Relaxed structures: Al2In2PAsSb2

A uniaxial stress strained Al2In2PAsSb2 along [100]. Positive strain is tensile. Indices refer to the conventional cell of the ordered crystal (Fmm2). The atoms and the rest of the lattice relaxed, so that the only stress is the imposed one.

Al2In2PAsSb2 (Fmm2), relaxed in HSE06:
{"group": "Fmm2", "cell": {"a": 8.512, "b": 8.624, "c": 12.164}, "sites": [["Al", "8d", 0.243, 0, 0.8856], ["As", "4a", 0, 0, 0.4906], ["In", "8c", 0, 0.2446, 0.1138], ["P", "4a", 0, 0, 0.9909], ["Sb", "8b", 0.25, 0.25, 0.2599]]}

Al2In2PAsSb2 (Fmm2), relaxed in r2SCAN+D3(BJ):
{"group": "Fmm2", "cell": {"a": 8.476, "b": 8.592, "c": 12.115}, "sites": [["Al", "8d", 0.2432, 0, 0.8858], ["As", "4a", 0, 0, 0.4903], ["In", "8c", 0, 0.2447, 0.1136], ["P", "4a", 0, 0, 0.9906], ["Sb", "8b", 0.25, 0.25, 0.2601]]}

Al2In2PAsSb2 (Fmm2), relaxed in HSEsol:
{"group": "Fmm2", "cell": {"a": 8.451, "b": 8.555, "c": 12.052}, "sites": [["Al", "8d", 0.2433, 0, 0.8857], ["As", "4a", 0, 0, 0.4908], ["In", "8c", 0, 0.2447, 0.1137], ["P", "4a", 0, 0, 0.9913], ["Sb", "8b", 0.25, 0.25, 0.2595]]}

Al2In2PAsSb2 (Fmm2), -2% uniaxial strain along [100], relaxed in HSE06:
{"group": "Fmm2", "cell": {"a": 8.342, "b": 8.63, "c": 12.278}, "sites": [["Al", "8d", 0.2432, 0, 0.8848], ["As", "4a", 0, 0, 0.4915], ["In", "8c", 0, 0.2444, 0.1129], ["P", "4a", 0, 0, 0.9916], ["Sb", "8b", 0.25, 0.25, 0.2606]]}

Al2In2PAsSb2 (Fmm2), -2% uniaxial strain along [100], relaxed in PBEsol:
{"group": "Fmm2", "cell": {"a": 8.326, "b": 8.61, "c": 12.232}, "sites": [["Al", "8d", 0.243, 0, 0.8851], ["As", "4a", 0, 0, 0.4914], ["In", "8c", 0, 0.2444, 0.1127], ["P", "4a", 0, 0, 0.9919], ["Sb", "8b", 0.25, 0.25, 0.2606]]}

Al2In2PAsSb2 (Fmm2), -2% uniaxial strain along [100], relaxed in r2SCAN:
{"group": "Fmm2", "cell": {"a": 8.347, "b": 8.637, "c": 12.291}, "sites": [["Al", "8d", 0.2434, 0, 0.885], ["As", "4a", 0, 0, 0.4913], ["In", "8c", 0, 0.2445, 0.1129], ["P", "4a", 0, 0, 0.9914], ["Sb", "8b", 0.25, 0.25, 0.2608]]}

Al2In2PAsSb2 (Fmm2), -2% uniaxial strain along [100], relaxed in r2SCAN+D3(BJ):
{"group": "Fmm2", "cell": {"a": 8.307, "b": 8.597, "c": 12.233}, "sites": [["Al", "8d", 0.2434, 0, 0.885], ["As", "4a", 0, 0, 0.4913], ["In", "8c", 0, 0.2445, 0.1128], ["P", "4a", 0, 0, 0.9914], ["Sb", "8b", 0.25, 0.25, 0.2609]]}

Al2In2PAsSb2 (Fmm2), -2% uniaxial strain along [100], relaxed in HSEsol:
{"group": "Fmm2", "cell": {"a": 8.283, "b": 8.561, "c": 12.169}, "sites": [["Al", "8d", 0.2434, 0, 0.8849], ["As", "4a", 0, 0, 0.4919], ["In", "8c", 0, 0.2445, 0.1129], ["P", "4a", 0, 0, 0.9921], ["Sb", "8b", 0.25, 0.25, 0.2602]]}

Al2In2PAsSb2 (Fmm2), -1% uniaxial strain along [100], relaxed in HSE06:
{"group": "Fmm2", "cell": {"a": 8.427, "b": 8.627, "c": 12.222}, "sites": [["Al", "8d", 0.2431, 0, 0.8852], ["As", "4a", 0, 0, 0.491], ["In", "8c", 0, 0.2445, 0.1134], ["P", "4a", 0, 0, 0.9913], ["Sb", "8b", 0.25, 0.25, 0.2603]]}

Al2In2PAsSb2 (Fmm2), -1% uniaxial strain along [100], relaxed in PBEsol:
{"group": "Fmm2", "cell": {"a": 8.411, "b": 8.606, "c": 12.172}, "sites": [["Al", "8d", 0.2429, 0, 0.8855], ["As", "4a", 0, 0, 0.4909], ["In", "8c", 0, 0.2445, 0.1131], ["P", "4a", 0, 0, 0.9915], ["Sb", "8b", 0.25, 0.25, 0.2602]]}

Al2In2PAsSb2 (Fmm2), -1% uniaxial strain along [100], relaxed in r2SCAN:
{"group": "Fmm2", "cell": {"a": 8.432, "b": 8.635, "c": 12.234}, "sites": [["Al", "8d", 0.2433, 0, 0.8854], ["As", "4a", 0, 0, 0.4908], ["In", "8c", 0, 0.2446, 0.1133], ["P", "4a", 0, 0, 0.991], ["Sb", "8b", 0.25, 0.25, 0.2604]]}

Al2In2PAsSb2 (Fmm2), -1% uniaxial strain along [100], relaxed in r2SCAN+D3(BJ):
{"group": "Fmm2", "cell": {"a": 8.392, "b": 8.594, "c": 12.175}, "sites": [["Al", "8d", 0.2433, 0, 0.8854], ["As", "4a", 0, 0, 0.4908], ["In", "8c", 0, 0.2446, 0.1132], ["P", "4a", 0, 0, 0.991], ["Sb", "8b", 0.25, 0.25, 0.2605]]}

Al2In2PAsSb2 (Fmm2), -1% uniaxial strain along [100], relaxed in HSEsol:
{"group": "Fmm2", "cell": {"a": 8.367, "b": 8.558, "c": 12.111}, "sites": [["Al", "8d", 0.2433, 0, 0.8853], ["As", "4a", 0, 0, 0.4913], ["In", "8c", 0, 0.2446, 0.1133], ["P", "4a", 0, 0, 0.9917], ["Sb", "8b", 0.25, 0.25, 0.2598]]}

Al2In2PAsSb2 (Fmm2), +1% uniaxial strain along [100], relaxed in HSE06:
{"group": "Fmm2", "cell": {"a": 8.597, "b": 8.622, "c": 12.106}, "sites": [["Al", "8d", 0.2429, 0, 0.886], ["As", "4a", 0, 0, 0.4901], ["In", "8c", 0, 0.2447, 0.1142], ["P", "4a", 0, 0, 0.9906], ["Sb", "8b", 0.25, 0.25, 0.2595]]}

Al2In2PAsSb2 (Fmm2), +1% uniaxial strain along [100], relaxed in PBEsol:
{"group": "Fmm2", "cell": {"a": 8.58, "b": 8.6, "c": 12.047}, "sites": [["Al", "8d", 0.2427, 0, 0.8863], ["As", "4a", 0, 0, 0.4898], ["In", "8c", 0, 0.2447, 0.1139], ["P", "4a", 0, 0, 0.9907], ["Sb", "8b", 0.25, 0.25, 0.2595]]}

Al2In2PAsSb2 (Fmm2), +1% uniaxial strain along [100], relaxed in r2SCAN:
{"group": "Fmm2", "cell": {"a": 8.603, "b": 8.63, "c": 12.116}, "sites": [["Al", "8d", 0.2431, 0, 0.8861], ["As", "4a", 0, 0, 0.4899], ["In", "8c", 0, 0.2448, 0.1141], ["P", "4a", 0, 0, 0.9903], ["Sb", "8b", 0.25, 0.25, 0.2597]]}

Al2In2PAsSb2 (Fmm2), +1% uniaxial strain along [100], relaxed in r2SCAN+D3(BJ):
{"group": "Fmm2", "cell": {"a": 8.561, "b": 8.59, "c": 12.053}, "sites": [["Al", "8d", 0.2431, 0, 0.8862], ["As", "4a", 0, 0, 0.4898], ["In", "8c", 0, 0.2448, 0.114], ["P", "4a", 0, 0, 0.9903], ["Sb", "8b", 0.25, 0.25, 0.2598]]}

Al2In2PAsSb2 (Fmm2), +1% uniaxial strain along [100], relaxed in HSEsol:
{"group": "Fmm2", "cell": {"a": 8.536, "b": 8.552, "c": 11.992}, "sites": [["Al", "8d", 0.2432, 0, 0.8861], ["As", "4a", 0, 0, 0.4903], ["In", "8c", 0, 0.2448, 0.1142], ["P", "4a", 0, 0, 0.9909], ["Sb", "8b", 0.25, 0.25, 0.2591]]}

Al2In2PAsSb2 (Fmm2), +2% uniaxial strain along [100], relaxed in HSE06:
{"group": "Fmm2", "cell": {"a": 8.62, "b": 8.682, "c": 12.047}, "sites": [["Al", "8c", 0, 0.2428, 0.1137], ["As", "4a", 0, 0, 0.5104], ["In", "8d", 0.2448, 0, 0.8854], ["P", "4a", 0, 0, 0.0097], ["Sb", "8b", 0.25, 0.25, 0.2408]]}

Al2In2PAsSb2 (Fmm2), +2% uniaxial strain along [100], relaxed in PBEsol:
{"group": "Fmm2", "cell": {"a": 8.598, "b": 8.665, "c": 11.982}, "sites": [["Al", "8c", 0, 0.2426, 0.1132], ["As", "4a", 0, 0, 0.5108], ["In", "8d", 0.2448, 0, 0.8857], ["P", "4a", 0, 0, 0.0097], ["Sb", "8b", 0.25, 0.25, 0.2408]]}

Al2In2PAsSb2 (Fmm2), +2% uniaxial strain along [100], relaxed in r2SCAN:
{"group": "Fmm2", "cell": {"a": 8.629, "b": 8.688, "c": 12.055}, "sites": [["Al", "8c", 0, 0.2429, 0.1135], ["As", "4a", 0, 0, 0.5106], ["In", "8d", 0.2449, 0, 0.8855], ["P", "4a", 0, 0, 0.01], ["Sb", "8b", 0.25, 0.25, 0.2406]]}

Al2In2PAsSb2 (Fmm2), +2% uniaxial strain along [100], relaxed in r2SCAN+D3(BJ):
{"group": "Fmm2", "cell": {"a": 8.589, "b": 8.646, "c": 11.991}, "sites": [["Al", "8c", 0, 0.243, 0.1134], ["As", "4a", 0, 0, 0.5107], ["In", "8d", 0.2449, 0, 0.8856], ["P", "4a", 0, 0, 0.0101], ["Sb", "8b", 0.25, 0.25, 0.2406]]}

Al2In2PAsSb2 (Fmm2), +2% uniaxial strain along [100], relaxed in HSEsol:
{"group": "Fmm2", "cell": {"a": 8.55, "b": 8.621, "c": 11.93}, "sites": [["Al", "8c", 0, 0.2431, 0.1135], ["As", "4a", 0, 0, 0.5102], ["In", "8d", 0.2449, 0, 0.8854], ["P", "4a", 0, 0, 0.0094], ["Sb", "8b", 0.25, 0.25, 0.2412]]}

Al2In2PAsSb2 (Fmm2), +2% uniaxial strain along [100], other dimensions held, relaxed in HSE06:
{"group": "Fmm2", "cell": {"a": 8.624, "b": 8.682, "c": 12.164}, "sites": [["Al", "8c", 0, 0.2428, 0.1139], ["As", "4a", 0, 0, 0.5102], ["In", "8d", 0.2447, 0, 0.8854], ["P", "4a", 0, 0, 0.0096], ["Sb", "8b", 0.25, 0.25, 0.2409]]}

Al2In2PAsSb2 (Fmm2), +2% uniaxial strain along [100], other dimensions held, relaxed in PBEsol:
{"group": "Fmm2", "cell": {"a": 8.603, "b": 8.665, "c": 12.11}, "sites": [["Al", "8c", 0, 0.2426, 0.1134], ["As", "4a", 0, 0, 0.5105], ["In", "8d", 0.2448, 0, 0.8856], ["P", "4a", 0, 0, 0.0095], ["Sb", "8b", 0.25, 0.25, 0.241]]}

Al2In2PAsSb2 (Fmm2), +2% uniaxial strain along [100], other dimensions held, relaxed in r2SCAN:
{"group": "Fmm2", "cell": {"a": 8.632, "b": 8.688, "c": 12.176}, "sites": [["Al", "8c", 0, 0.2429, 0.1137], ["As", "4a", 0, 0, 0.5104], ["In", "8d", 0.2449, 0, 0.8854], ["P", "4a", 0, 0, 0.0099], ["Sb", "8b", 0.25, 0.25, 0.2407]]}

Al2In2PAsSb2 (Fmm2), +2% uniaxial strain along [100], other dimensions held, relaxed in r2SCAN+D3(BJ):
{"group": "Fmm2", "cell": {"a": 8.592, "b": 8.646, "c": 12.115}, "sites": [["Al", "8c", 0, 0.243, 0.1136], ["As", "4a", 0, 0, 0.5105], ["In", "8d", 0.2449, 0, 0.8855], ["P", "4a", 0, 0, 0.0099], ["Sb", "8b", 0.25, 0.25, 0.2407]]}

Al2In2PAsSb2 (Fmm2), +2% uniaxial strain along [100], other dimensions held, relaxed in HSEsol:
{"group": "Fmm2", "cell": {"a": 8.555, "b": 8.621, "c": 12.053}, "sites": [["Al", "8c", 0, 0.243, 0.1137], ["As", "4a", 0, 0, 0.5099], ["In", "8d", 0.2449, 0, 0.8853], ["P", "4a", 0, 0, 0.0093], ["Sb", "8b", 0.25, 0.25, 0.2414]]}
